Relaxed structures from a DFT study of Gd on B's site in BN (P63/mmc)

They can include metastable forms and reference structures, such as a clean host or a free molecule. Learned potentials proposed many of the starting structures, and made any amorphous part.

A periodic cell (B47GdN48, charge +1, net moment 1 μB), relaxed in DD-RSH-CAM:
96
Lattice="3.7508 -6.4965 6.5286 -7.5016 0 6.5286 -5.001 -8.662 0" pbc="T T T"
N -3.636 -8.054 1.296
B -3.781 -4.997 1.335
N -2.542 -5.8 1.482
B -2.505 -2.888 1.517
N -2.508 -1.45 1.526
N 0.007 -1.469 1.464
B -1.251 -0.779 1.458
N -6.385 -8.008 1.613
B -1.277 -5.072 1.577
N -1.265 -3.626 1.567
B -0.007 -2.912 1.557
Gd -4.689 -7.046 2.846
B -3.751 -12.27 4.893
N -5.006 -11.547 4.933
N -2.504 -11.546 4.871
B -2.495 -10.111 4.934
N -8.751 -9.384 4.901
N -1.252 -9.383 4.895
B -8.759 -7.942 4.924
B -1.244 -7.948 4.933
N -0.005 -7.219 4.886
B 0 -5.776 4.901
N -1.256 -5.054 4.947
N 1.247 -5.052 4.88
B -6.253 -3.602 4.947
B -1.254 -3.608 4.936
N -5.001 -2.889 4.916
N -2.505 -2.889 4.929
B -5.005 -1.441 4.878
B -7.511 -10.108 4.952
B -5.006 -10.115 5.028
N -6.254 -9.383 5.047
N -7.498 -7.219 5.027
N -2.513 -7.222 5.04
B -7.511 -5.772 5.015
B -2.493 -5.77 5.041
B -3.756 -3.601 4.959
N -3.754 -9.381 5.055
N -6.25 -5.055 5.066
N -3.76 -5.061 5.053
B -6.278 -7.954 5.195
B -3.735 -7.961 5.247
N -5.006 -7.221 5.305
B -5.012 -5.751 5.253
N -1.292 -12.118 7.833
B -2.522 -11.467 7.934
B -11.197 -9.445 7.92
B -9.963 -7.277 7.874
B -3.813 -13.676 8.009
N -3.765 -12.243 8.018
N -9.969 -10.166 8.038
N -0.002 -10.063 7.97
N -2.528 -10.04 8.044
B -1.259 -9.353 8.043
N -8.71 -7.965 8.007
B -5.016 -11.534 8.123
B -8.737 -9.41 8.068
N -1.253 -7.917 8.123
B -7.493 -7.229 8.135
B -0.007 -7.208 8.09
N -0.029 -5.761 8.092
B -4.995 -2.924 8.138
N -6.257 -12.268 8.168
B -7.506 -11.556 8.184
N -7.494 -10.119 8.164
N -5.008 -10.095 8.169
B -6.256 -9.385 8.19
B -3.771 -9.351 8.152
N -6.248 -7.942 8.203
N -3.76 -7.918 8.203
B -5.01 -7.211 8.227
B -2.506 -7.205 8.188
N -7.523 -5.786 8.161
N -5.018 -5.775 8.218
N -2.514 -5.771 8.199
B -6.273 -5.061 8.194
B -3.763 -5.059 8.221
B -1.275 -5.042 8.161
N -6.261 -3.627 8.152
N -3.749 -3.629 8.193
B -7.505 -14.435 11.382
N -8.752 -13.714 11.354
N -6.247 -13.715 11.39
B -8.751 -12.274 11.385
B -6.251 -12.272 11.393
N -4.997 -11.55 11.433
N -7.499 -11.549 11.373
B -7.498 -10.108 11.385
B -4.999 -10.105 11.403
N -6.249 -9.384 11.379
N -3.747 -9.386 11.406
B -6.25 -7.941 11.386
B -3.749 -7.939 11.381
N -5.001 -7.217 11.383
N -2.499 -7.22 11.373
B -4.997 -5.772 11.377

A periodic cell (B47GdN48, charge -4), relaxed in DD-RSH-CAM:
96
Lattice="3.7508 -6.4965 6.5286 -7.5016 0 6.5286 -5.001 -8.662 0" pbc="T T T"
Gd -4.454 -7.528 0.375
N -6.342 -8.01 1.65
N -4.986 -5.656 1.623
B -1.276 -5.054 1.812
B -3.779 -5.017 1.808
N -3.761 -3.564 1.793
N -1.263 -3.604 1.774
B -2.518 -2.878 1.796
B -0.012 -2.866 1.808
N -2.544 -1.459 1.79
B -1.295 -0.716 1.816
N -2.508 -5.756 1.922
N -0.022 -1.451 1.921
B -3.732 -9.34 1.959
B -2.526 -7.258 1.982
N -3.572 -8.049 2.646
B -3.736 -7.952 4.202
N -5.021 -7.208 4.667
N -2.49 -7.202 4.749
B -4.99 -10.095 4.835
B -2.528 -10.112 4.823
N -6.261 -9.376 4.845
N -3.761 -9.398 4.758
N -1.261 -9.379 4.832
B -6.242 -7.921 4.776
B -1.265 -7.925 4.825
B -5.008 -5.798 4.782
B -2.5 -5.789 4.833
N -3.759 -5.049 4.849
B -3.757 -12.269 4.904
N -2.514 -11.553 4.883
N -5.014 -11.546 4.927
B -7.504 -10.093 4.884
N -8.763 -9.377 4.871
B -8.765 -7.926 4.856
N -7.516 -7.209 4.878
N 0.001 -7.213 4.889
B -7.505 -5.771 4.868
B 0.008 -5.762 4.904
N -6.259 -5.049 4.887
N -1.253 -5.045 4.927
N 1.243 -5.048 4.899
B -6.258 -3.614 4.893
B -3.758 -3.615 4.9
B -1.253 -3.607 4.931
N -5.012 -2.883 4.914
N -2.511 -2.88 4.926
B -5.018 -1.435 4.878
N -6.252 -12.272 8.113
N -3.75 -12.272 8.122
B -7.499 -11.553 8.136
B -4.983 -11.559 8.119
N -5.001 -10.104 8.13
B -6.246 -9.384 8.142
B -3.757 -9.368 8.143
N -3.767 -7.925 8.128
B -5.012 -7.209 8.134
B -2.52 -7.207 8.111
N -5.014 -5.768 8.129
N -2.52 -5.768 8.07
B -1.265 -5.055 8.114
B -3.765 -5.047 8.109
N -3.751 -3.611 8.126
B -3.743 -13.749 8.156
B -2.468 -11.536 8.153
N -7.485 -10.114 8.162
N -2.521 -10.069 8.201
B -1.265 -9.365 8.226
N -6.251 -7.938 8.154
N -1.278 -7.923 8.175
B -7.513 -7.226 8.235
B -0.022 -7.215 8.223
N -0.041 -5.776 8.185
B -6.268 -5.043 8.214
N -6.255 -3.606 8.247
B -4.998 -2.876 8.228
N -9.975 -10.124 8.305
B -8.74 -9.392 8.277
N -8.726 -7.952 8.311
N -7.507 -5.773 8.264
B -7.518 -14.427 11.051
N -8.757 -13.712 11.053
N -6.264 -13.706 11.282
B -6.258 -12.256 11.323
N -7.491 -11.533 11.309
B -3.765 -7.944 11.338
N -5.006 -7.238 11.331
N -2.512 -7.214 11.29
B -8.751 -12.298 11.409
N -5.004 -11.543 11.389
B -7.515 -10.103 11.352
B -5.011 -10.102 11.397
N -6.254 -9.383 11.386
N -3.756 -9.386 11.403
B -6.251 -7.936 11.382
B -4.97 -5.762 11.45

A periodic cell (B47GdN48), relaxed in HSE06:
96
Lattice="3.7508 -6.4965 6.5286 -7.5016 0 6.5286 -5.001 -8.662 0" pbc="T T T"
N -3.595 -8.029 1.286
B -3.758 -5.007 1.427
B -1.293 -0.739 1.414
N -2.503 -5.782 1.513
N -3.747 -3.574 1.511
B -2.505 -2.885 1.542
N -2.529 -1.465 1.501
N 0.005 -1.438 1.503
B -1.257 -5.055 1.605
N -1.25 -3.609 1.6
B 0 -2.88 1.597
Gd -4.966 -7.253 2.703
B -3.75 -12.272 4.89
N -5.004 -11.546 4.926
N -2.502 -11.546 4.876
B -7.509 -10.107 4.948
B -2.495 -10.111 4.932
N -8.75 -9.383 4.905
N -1.251 -9.383 4.9
B -8.758 -7.942 4.926
B -1.244 -7.944 4.937
N -0.003 -7.219 4.882
B 0.002 -5.775 4.894
N -1.254 -5.052 4.929
N 1.247 -5.051 4.866
B -6.252 -3.603 4.939
B -1.252 -3.608 4.925
N -5.001 -2.889 4.913
N -2.503 -2.886 4.925
B -5.005 -1.441 4.88
B -5.002 -10.113 5.015
N -6.252 -9.38 5.043
N -3.753 -9.38 5.033
N -7.497 -7.219 5.029
N -2.504 -7.219 5.043
B -7.508 -5.771 5.007
B -2.495 -5.771 5.022
N -6.248 -5.054 5.044
B -3.753 -3.603 4.954
N -3.754 -5.054 5.051
B -3.733 -7.952 5.197
B -6.271 -7.949 5.189
B -5.003 -5.754 5.197
N -5.001 -7.218 5.265
N -2.64 -14.506 7.879
N -1.26 -12.116 7.894
B -11.193 -9.42 7.927
B -9.943 -7.251 7.936
B -3.803 -13.736 7.966
B -2.508 -11.495 7.979
N -3.755 -12.27 8.065
N -9.959 -10.153 8.054
N -2.525 -10.057 8.073
B -8.726 -9.4 8.101
B -1.258 -9.367 8.081
N -8.691 -7.955 8.068
N -1.266 -7.931 8.139
B -0.018 -7.22 8.07
N -0.055 -5.779 8.054
N -6.252 -12.274 8.181
B -7.495 -11.557 8.201
B -4.998 -11.553 8.158
N -7.484 -10.117 8.191
N -5 -10.106 8.2
B -6.243 -9.389 8.218
B -3.762 -9.363 8.176
N -6.236 -7.943 8.229
N -3.76 -7.925 8.223
B -7.477 -7.22 8.176
B -5.001 -7.209 8.247
B -2.508 -7.213 8.198
N -7.501 -5.774 8.19
N -5.01 -5.77 8.236
N -2.519 -5.776 8.205
B -3.758 -5.057 8.231
B -1.276 -5.054 8.151
B -6.259 -5.048 8.217
N -6.251 -3.611 8.178
N -3.741 -3.624 8.206
B -4.985 -2.911 8.155
B -7.505 -14.435 11.396
N -8.751 -13.714 11.367
N -6.247 -13.715 11.394
B -8.751 -12.276 11.4
B -6.252 -12.273 11.403
N -4.996 -11.551 11.435
N -7.499 -11.549 11.384
B -7.499 -10.109 11.396
B -5 -10.106 11.408
N -6.249 -9.385 11.386
N -3.748 -9.386 11.408
B -6.249 -7.941 11.39
B -3.751 -7.939 11.386
N -5.001 -7.219 11.379
N -2.499 -7.22 11.378
B -4.998 -5.772 11.399

A periodic cell (B47GdN48), relaxed in DD-RSH-CAM:
96
Lattice="3.7508 -6.4965 6.5286 -7.5016 0 6.5286 -5.001 -8.662 0" pbc="T T T"
N -3.583 -8.037 1.303
B -3.759 -5.002 1.427
B -1.298 -0.741 1.415
N -2.503 -5.781 1.511
N -3.747 -3.572 1.508
B -2.505 -2.885 1.537
N -2.531 -1.467 1.499
N 0.005 -1.438 1.502
B -1.257 -5.056 1.595
N -1.25 -3.609 1.59
B 0.001 -2.88 1.589
Gd -4.975 -7.246 2.7
B -3.749 -12.272 4.9
N -5.004 -11.546 4.934
N -2.502 -11.547 4.887
B -2.494 -10.111 4.939
N -8.751 -9.383 4.918
N -1.251 -9.383 4.908
B -8.759 -7.942 4.936
B -1.243 -7.945 4.942
N -0.002 -7.219 4.889
B 0.002 -5.775 4.902
N -1.254 -5.052 4.936
N 1.247 -5.051 4.875
B -6.252 -3.602 4.945
B -1.252 -3.608 4.934
N -5.001 -2.889 4.923
N -2.503 -2.886 4.936
B -5.005 -1.441 4.893
B -7.51 -10.107 4.958
B -5.002 -10.113 5.019
N -6.252 -9.38 5.045
N -3.752 -9.38 5.034
N -7.497 -7.219 5.031
N -2.504 -7.219 5.042
B -7.508 -5.771 5.009
B -2.494 -5.771 5.024
N -6.248 -5.054 5.043
B -3.754 -3.602 4.962
N -3.754 -5.054 5.051
B -3.732 -7.952 5.194
B -6.272 -7.95 5.187
B -5.003 -5.753 5.193
N -5.001 -7.218 5.251
N -2.65 -14.511 7.886
N -1.261 -12.105 7.899
B -11.188 -9.424 7.934
B -9.936 -7.253 7.941
B -3.808 -13.739 7.967
B -2.509 -11.49 7.978
N -3.755 -12.27 8.061
B -4.997 -11.553 8.149
N -9.955 -10.156 8.056
N -2.527 -10.053 8.068
B -8.723 -9.402 8.099
B -1.259 -9.365 8.076
N -8.686 -7.957 8.066
N -1.267 -7.93 8.13
B -0.019 -7.22 8.067
N -0.06 -5.779 8.052
B -1.279 -5.053 8.144
B -4.984 -2.913 8.148
N -6.252 -12.273 8.173
B -7.494 -11.558 8.193
N -7.482 -10.118 8.182
N -5 -10.105 8.187
B -6.242 -9.389 8.204
B -3.764 -9.36 8.164
N -6.234 -7.942 8.212
N -3.76 -7.923 8.206
B -7.474 -7.219 8.165
B -5.001 -7.208 8.229
B -2.508 -7.213 8.186
N -7.5 -5.773 8.176
N -5.009 -5.77 8.22
N -2.521 -5.776 8.195
B -3.757 -5.057 8.219
B -6.258 -5.048 8.203
N -6.251 -3.612 8.168
N -3.74 -3.625 8.198
B -7.506 -14.435 11.409
N -8.751 -13.715 11.377
N -6.247 -13.715 11.408
B -8.75 -12.276 11.411
B -6.252 -12.273 11.414
N -4.996 -11.551 11.442
N -7.499 -11.55 11.395
B -7.498 -10.109 11.406
B -5 -10.106 11.415
N -6.249 -9.385 11.393
N -3.748 -9.386 11.415
B -6.248 -7.941 11.397
B -3.75 -7.938 11.395
N -5.001 -7.219 11.386
N -2.499 -7.22 11.39
B -4.998 -5.772 11.408
